Orthorhombic LaNiAlSb from first principles

The starting structure is that of NiGe (Pnma), with half of the Ni replaced by La and Ge replaced by equal parts of Al and Sb in one ordered arrangement.

How was it computed?
VASP relaxed the cell in PBE, with PBE PAW potentials (Al, Ni, Sb, La), a 450 eV cutoff, Gaussian smearing of 0.1 eV. A copy was also relaxed with the machine-learned potential SevenNet-l3i5.

Computing times, on virtual CPUs of a shared server
Method | k-points | One run
PBE (VASP) | 9×6×6 | 4.5 min on 2 CPUs
SevenNet-l3i5 | n/a | under 1 s on 1 CPU
One run is the wall time to compute the 8-atom cell from scratch, at fixed geometry with those k-points, plus any analysis of its bands, orbitals and charges, which differs between methods.

The density of states is a broadened average over interpolated bands, and can be 20% or more from the value at the Fermi level itself. The properties listed below are for a state with no moment on Ni.

Where are the atoms?
data_LaNiAlSb
_symmetry_space_group_name_H-M 'Pmn21'
_symmetry_Int_Tables_number 31
_cell_length_a 4.23
_cell_length_b 6.22
_cell_length_c 6.862
_cell_angle_alpha 90
_cell_angle_beta 90
_cell_angle_gamma 90
loop_
_atom_site_label
_atom_site_fract_x
_atom_site_fract_y
_atom_site_fract_z
Al1 0 0.7473 0.3353
Ni1 0 0.3741 0.6966
Sb1 0 0.3817 0.0888
La1 0 0.8657 0.8792

What is known of its stability?
At 0 K, SevenNet-l3i5 finds a vibration that is very soft or unstable.

What does the calculation predict?
Property | Method and value
Formation energy (eV/atom) | PBE gives −0.524, SevenNet-l3i5 gives −0.562
Volume per atom (Å³) | PBE gives 22.57, SevenNet-l3i5 gives 22.45
Bulk modulus (GPa) | SevenNet-l3i5 gives 65
Density of states at E_F (states/eV per atom) | PBE gives 0.73

It has no band gap in PBE.